Relaxed structures: InGa5PAs5

In InGa5PAs5, one As atom in 10 (site 3 of 3) was replaced by O, Se or Te. All runs used one cell of 24 atoms, in which the atoms and the lattice relaxed.

InGa5PAs5 (P2), relaxed in r2SCAN:
{"group": "P2", "cell": {"a": 5.707, "b": 5.707, "c": 9.005, "beta": 108.45}, "sites": [["As", "1b", 0, 0.245, 0.5], ["As", "2e", 0.1724, 0.7381, 0.824], ["As", "2e", 0.3499, 0.2621, 0.1784], ["Ga", "1c", 0.5, 0.4969, 0], ["Ga", "2e", 0.176, 0.5058, 0.3427], ["Ga", "2e", 0.3355, 0.9941, 0.6609], ["In", "1a", 0, 0.0034, 0], ["P", "1d", 0.5, 0.7545, 0.5]]}

InGa5PAs5 (P2), relaxed in PBEsol:
{"group": "P2", "cell": {"a": 5.698, "b": 5.697, "c": 8.981, "beta": 108.47}, "sites": [["As", "1b", 0, 0.2449, 0.5], ["As", "2e", 0.1724, 0.7381, 0.8241], ["As", "2e", 0.3498, 0.2621, 0.1785], ["Ga", "1c", 0.5, 0.4966, 0], ["Ga", "2e", 0.1762, 0.5062, 0.3431], ["Ga", "2e", 0.3357, 0.9938, 0.6609], ["In", "1a", 0, 0.0036, 0], ["P", "1d", 0.5, 0.7546, 0.5]]}

InGa5PAs5 (P2), relaxed in r2SCAN+D4:
{"group": "P2", "cell": {"a": 5.684, "b": 5.685, "c": 8.969, "beta": 108.45}, "sites": [["As", "1b", 0, 0.2448, 0.5], ["As", "2e", 0.1724, 0.738, 0.824], ["As", "2e", 0.35, 0.2622, 0.1785], ["Ga", "1c", 0.5, 0.4969, 0], ["Ga", "2e", 0.176, 0.5059, 0.3429], ["Ga", "2e", 0.3355, 0.994, 0.6609], ["In", "1a", 0, 0.0037, 0], ["P", "1d", 0.5, 0.7545, 0.5]]}

InGa5PAs5 (P2), relaxed in HSE06:
{"group": "P2", "cell": {"a": 5.717, "b": 5.717, "c": 9.037, "beta": 108.41}, "sites": [["As", "1b", 0, 0.2454, 0.5], ["As", "2e", 0.1722, 0.7386, 0.8243], ["As", "2e", 0.3491, 0.2615, 0.1779], ["Ga", "1c", 0.5, 0.4969, 0], ["Ga", "2e", 0.176, 0.5059, 0.3425], ["Ga", "2e", 0.3355, 0.9942, 0.6609], ["In", "1a", 0, 0.0031, 0], ["P", "1d", 0.5, 0.7543, 0.5]]}

O substituting for As (site 3 of 3) in InGa5PAs5 (P2), 1 in 10, relaxed in r2SCAN:
24
Lattice="-5.6516 5.629 0.0129 -5.6608 -5.6382 0.0022 2.8166 0.0104 8.3852" pbc="T T T"
In -5.653 0.026 0.027
Ga -8.47 2.787 0.044
As -4.22 -4.231 1.427
As -7.203 -1.474 1.417
As -4.176 1.577 1.436
As -1.44 -1.468 1.517
Ga -5.685 -2.824 2.805
Ga -2.879 0.056 2.85
Ga -8.524 -0.034 2.858
Ga -5.593 2.819 2.972
P -4.311 -1.387 4.174
As -7.069 1.312 4.271
As -1.429 1.448 4.26
P -4.181 4.256 4.282
Ga -2.872 -2.776 5.484
Ga 0.026 -0.018 5.545
Ga -5.749 -0.205 5.718
Ga -2.716 2.981 5.72
As -4.317 -4.138 6.894
O -6.939 -1.511 6.893
As -1.366 -1.468 6.916
As -4.318 1.478 6.901
Ga -5.8 -2.661 8.185
In -2.722 5.464 8.218

O substituting for As (site 3 of 3) in InGa5PAs5 (P2), 1 in 10, relaxed in PBEsol:
24
Lattice="-5.6422 5.6204 0.0127 -5.6506 -5.6287 0.0038 2.8107 0.0089 8.3605" pbc="T T T"
In -5.647 0.032 0.027
Ga -8.453 2.78 0.046
As -4.215 -4.23 1.422
As -7.191 -1.473 1.412
As -4.166 1.578 1.428
As -1.434 -1.469 1.52
Ga -5.675 -2.822 2.797
Ga -2.877 0.056 2.841
Ga -8.51 -0.036 2.852
Ga -5.574 2.813 2.972
P -4.307 -1.384 4.157
As -7.052 1.308 4.261
As -1.43 1.445 4.251
P -4.169 4.247 4.275
Ga -2.866 -2.767 5.462
Ga 0.026 -0.022 5.53
Ga -5.742 -0.211 5.705
Ga -2.706 2.983 5.709
As -4.305 -4.131 6.872
O -6.943 -1.506 6.87
As -1.366 -1.466 6.901
As -4.312 1.478 6.871
Ga -5.791 -2.655 8.155
In -2.726 5.453 8.196

O substituting for As (site 3 of 3) in InGa5PAs5 (P2), 1 in 10, relaxed in r2SCAN+D4:
24
Lattice="-5.6297 5.607 0.0139 -5.6372 -5.6146 0.0037 2.8035 0.0096 8.3489" pbc="T T T"
In -5.631 0.028 0.028
Ga -8.436 2.777 0.049
As -4.207 -4.217 1.419
As -7.175 -1.468 1.412
As -4.159 1.573 1.431
As -1.433 -1.46 1.516
Ga -5.662 -2.813 2.793
Ga -8.492 -0.033 2.847
Ga -2.869 0.058 2.84
Ga -5.569 2.809 2.964
P -4.295 -1.381 4.156
As -1.426 1.444 4.245
As -7.04 1.307 4.254
P -4.164 4.24 4.268
Ga -2.861 -2.764 5.461
Ga 0.025 -0.017 5.523
Ga -5.726 -0.204 5.693
Ga -2.704 2.974 5.698
As -4.298 -4.12 6.868
O -6.917 -1.508 6.858
As -1.361 -1.462 6.888
As -4.303 1.476 6.869
Ga -5.778 -2.651 8.149
In -2.714 5.435 8.177

O substituting for As (site 3 of 3) in InGa5PAs5 (P2), 1 in 10, relaxed in HSE06:
24
Lattice="-5.6598 5.6406 0.0166 -5.6622 -5.6429 0.004 2.815 0.01 8.4165" pbc="T T T"
In -5.66 0.028 0.03
Ga -8.476 2.798 0.049
As -4.222 -4.235 1.433
As -7.211 -1.472 1.419
As -4.183 1.577 1.44
As -1.438 -1.468 1.528
Ga -5.689 -2.821 2.815
Ga -8.531 -0.03 2.871
Ga -2.884 0.058 2.866
Ga -5.594 2.825 2.987
P -4.317 -1.387 4.196
As -7.077 1.32 4.291
As -1.43 1.453 4.278
P -4.183 4.263 4.304
Ga -2.875 -2.778 5.51
Ga 0.027 -0.019 5.568
Ga -5.758 -0.204 5.74
Ga -2.71 2.993 5.745
As -4.321 -4.141 6.927
O -6.959 -1.519 6.907
As -1.371 -1.464 6.948
As -4.321 1.486 6.933
Ga -5.818 -2.657 8.208
In -2.744 5.484 8.263

Se substituting for As (site 3 of 3) in InGa5PAs5 (P2), 1 in 10, relaxed in r2SCAN:
24
Lattice="-5.7426 5.731 -0.0095 -5.757 -5.7453 -0.0009 2.8827 -0.0029 8.5887" pbc="T T T"
In -0.058 0.067 0.057
Ga -2.808 2.792 0.059
As -4.24 -4.243 1.533
As -7.233 -1.502 1.513
As -1.506 -1.52 1.518
As -4.258 1.491 1.535
Ga -5.72 -2.845 2.941
Ga -8.651 -0.056 2.909
Ga -2.904 -0.036 2.918
Ga -5.715 2.895 2.943
P -4.307 -1.424 4.289
As -7.193 1.399 4.277
As -1.423 1.403 4.284
P -4.313 4.331 4.281
Ga -2.891 -2.83 5.642
Ga -5.665 0.017 5.609
Ga -2.957 2.843 5.577
Ga 0.019 -0.045 5.671
As -4.372 -4.245 7.024
Se -7.119 -1.515 7.065
As -1.371 -1.511 7.071
As -4.363 1.491 7.073
Ga -0.007 -2.884 8.585
In -2.853 0 8.582

Se substituting for As (site 3 of 3) in InGa5PAs5 (P2), 1 in 10, relaxed in PBEsol:
24
Lattice="-5.7316 5.7206 -0.0086 -5.7456 -5.7345 -0.0007 2.8763 -0.0025 8.5632" pbc="T T T"
In -0.059 0.067 0.056
Ga -2.805 2.787 0.054
As -4.232 -4.236 1.53
As -7.219 -1.498 1.507
As -1.503 -1.519 1.517
As -4.252 1.49 1.532
Ga -5.709 -2.838 2.932
Ga -8.636 -0.059 2.9
Ga -2.9 -0.034 2.909
Ga -5.702 2.891 2.941
P -4.3 -1.421 4.274
As -7.181 1.396 4.264
As -1.419 1.401 4.271
P -4.303 4.324 4.271
Ga -2.886 -2.821 5.621
Ga -5.656 0.014 5.596
Ga -2.948 2.842 5.563
Ga 0.019 -0.048 5.655
As -4.363 -4.236 6.998
Se -7.107 -1.511 7.047
As -1.37 -1.509 7.051
As -4.354 1.488 7.054
Ga -0.008 -2.88 8.561
In -2.847 0.001 8.557

Se substituting for As (site 3 of 3) in InGa5PAs5 (P2), 1 in 10, relaxed in r2SCAN+D4:
24
Lattice="-5.7196 5.7068 -0.0088 -5.7364 -5.7236 0.0016 2.8695 -0.0036 8.5458" pbc="T T T"
In -5.714 0.001 -0.003
In -0.059 0.065 0.055
Ga -2.798 2.781 0.057
As -4.225 -4.228 1.527
As -7.207 -1.499 1.509
As -1.501 -1.516 1.512
As -4.241 1.486 1.529
Ga -5.7 -2.836 2.93
Ga -8.62 -0.059 2.897
Ga -2.893 -0.037 2.904
Ga -5.693 2.882 2.932
P -4.292 -1.418 4.268
As -7.167 1.39 4.257
As -1.418 1.396 4.263
P -4.297 4.314 4.262
Ga -2.947 2.83 5.55
Ga -2.882 -2.82 5.614
Ga -5.645 0.014 5.584
Ga 0.017 -0.047 5.644
As -4.359 -4.229 6.989
Se -7.093 -1.511 7.031
As -1.368 -1.507 7.036
As -4.348 1.483 7.038
Ga -0.01 -2.876 8.544

Se substituting for As (site 3 of 3) in InGa5PAs5 (P2), 1 in 10, relaxed in HSE06:
24
Lattice="-5.751 5.7325 -0.0259 -5.7675 -5.7489 -0.0132 2.9089 -0.0055 8.6362" pbc="T T T"
In -0.052 0.06 0.051
Ga -2.811 2.805 0.056
As -4.248 -4.253 1.524
As -7.232 -1.504 1.505
As -1.505 -1.525 1.508
As -4.258 1.485 1.531
Ga -5.719 -2.845 2.943
Ga -8.658 -0.055 2.9
Ga -2.9 -0.043 2.92
Ga -5.722 2.898 2.932
P -4.301 -1.432 4.303
As -7.189 1.395 4.282
As -1.422 1.402 4.297
P -4.315 4.326 4.282
Ga -5.661 0.01 5.632
Ga -2.951 2.855 5.602
Ga -2.883 -2.832 5.668
Ga 0.03 -0.041 5.697
As -4.358 -4.257 7.058
Se -7.109 -1.525 7.086
As -1.361 -1.513 7.103
As -4.352 1.483 7.092
Ga 0.011 -2.887 8.62
In -2.838 0.005 8.615

Te substituting for As (site 3 of 3) in InGa5PAs5 (P2), 1 in 10, relaxed in r2SCAN:
24
Lattice="-5.7755 5.7666 -0.0183 -5.7929 -5.784 -0.0026 2.9078 -0.0075 8.6446" pbc="T T T"
In -0.117 0.146 0.143
Ga -2.765 2.75 0.134
As -7.249 -1.512 1.539
As -1.533 -1.54 1.517
As -4.252 -4.248 1.568
As -4.282 1.468 1.557
Ga -8.7 -0.063 2.919
Ga -2.915 -0.068 2.934
Ga -5.757 2.92 2.924
Ga -5.738 -2.853 2.982
P -4.307 -1.438 4.319
As -7.233 1.422 4.271
As -1.424 1.388 4.287
P -4.358 4.355 4.272
Ga -3.031 2.806 5.527
Ga -5.646 0.073 5.576
Ga -2.896 -2.854 5.686
Ga 0.02 -0.053 5.706
As -4.393 -4.282 7.069
Te -7.167 -1.531 7.117
As -1.374 -1.524 7.111
As -4.38 1.496 7.105
Ga -0.011 -2.907 8.626
In -2.862 -0.008 8.625

Te substituting for As (site 3 of 3) in InGa5PAs5 (P2), 1 in 10, relaxed in PBEsol:
24
Lattice="-5.7632 5.7548 -0.0178 -5.7804 -5.772 -0.0022 2.901 -0.0075 8.6166" pbc="T T T"
In -0.116 0.147 0.14
Ga -2.759 2.742 0.132
As -7.232 -1.508 1.533
As -1.529 -1.538 1.512
As -4.242 -4.239 1.566
As -4.276 1.465 1.555
Ga -8.683 -0.066 2.909
Ga -2.91 -0.068 2.924
Ga -5.744 2.916 2.92
Ga -5.726 -2.845 2.973
P -4.3 -1.436 4.305
As -7.22 1.419 4.256
As -1.42 1.386 4.272
P -4.348 4.348 4.26
Ga -3.023 2.803 5.509
Ga -5.636 0.071 5.562
Ga -2.891 -2.846 5.664
Ga 0.02 -0.054 5.688
As -4.384 -4.273 7.04
Te -7.153 -1.529 7.097
As -1.373 -1.522 7.088
As -4.369 1.494 7.086
Ga -0.012 -2.902 8.598
In -2.855 -0.007 8.597

Te substituting for As (site 3 of 3) in InGa5PAs5 (P2), 1 in 10, relaxed in r2SCAN+D4:
24
Lattice="-5.7525 5.7431 -0.0176 -5.7708 -5.7613 -0.0015 2.8952 -0.0076 8.6037" pbc="T T T"
In -0.118 0.147 0.143
Ga -2.753 2.738 0.132
As -7.22 -1.508 1.534
As -1.528 -1.535 1.51
As -4.235 -4.23 1.563
As -4.265 1.462 1.552
Ga -8.666 -0.065 2.906
Ga -2.904 -0.068 2.921
Ga -5.735 2.907 2.911
Ga -5.716 -2.842 2.972
P -4.291 -1.432 4.3
As -7.205 1.415 4.251
As -1.419 1.382 4.267
P -4.341 4.338 4.252
Ga -3.02 2.794 5.5
Ga -5.625 0.072 5.553
Ga -2.885 -2.843 5.658
Ga 0.02 -0.053 5.679
As -4.377 -4.264 7.033
Te -7.141 -1.526 7.085
As -1.369 -1.52 7.077
As -4.364 1.491 7.074
Ga -0.013 -2.896 8.586
In -2.851 -0.008 8.585

Te substituting for As (site 3 of 3) in InGa5PAs5 (P2), 1 in 10, relaxed in HSE06:
24
Lattice="-5.7951 5.7832 -0.0262 -5.7998 -5.7878 -0.0144 2.9291 -0.0078 8.6737" pbc="T T T"
In -0.115 0.147 0.135
Ga -2.774 2.759 0.133
As -7.259 -1.504 1.528
As -1.529 -1.539 1.516
As -4.258 -4.256 1.559
As -4.296 1.472 1.555
Ga -8.714 -0.05 2.911
Ga -2.916 -0.061 2.935
Ga -5.772 2.934 2.923
Ga -5.743 -2.848 2.974
P -4.309 -1.44 4.324
As -7.246 1.433 4.277
As -1.421 1.393 4.301
P -4.366 4.366 4.279
Ga -3.029 2.822 5.539
Ga -5.648 0.082 5.58
Ga -2.892 -2.852 5.698
Ga 0.032 -0.051 5.722
As -4.388 -4.285 7.084
Te -7.167 -1.527 7.128
As -1.366 -1.523 7.131
As -4.377 1.503 7.122
Ga 0.008 -2.905 8.649
In -2.852 0.001 8.642
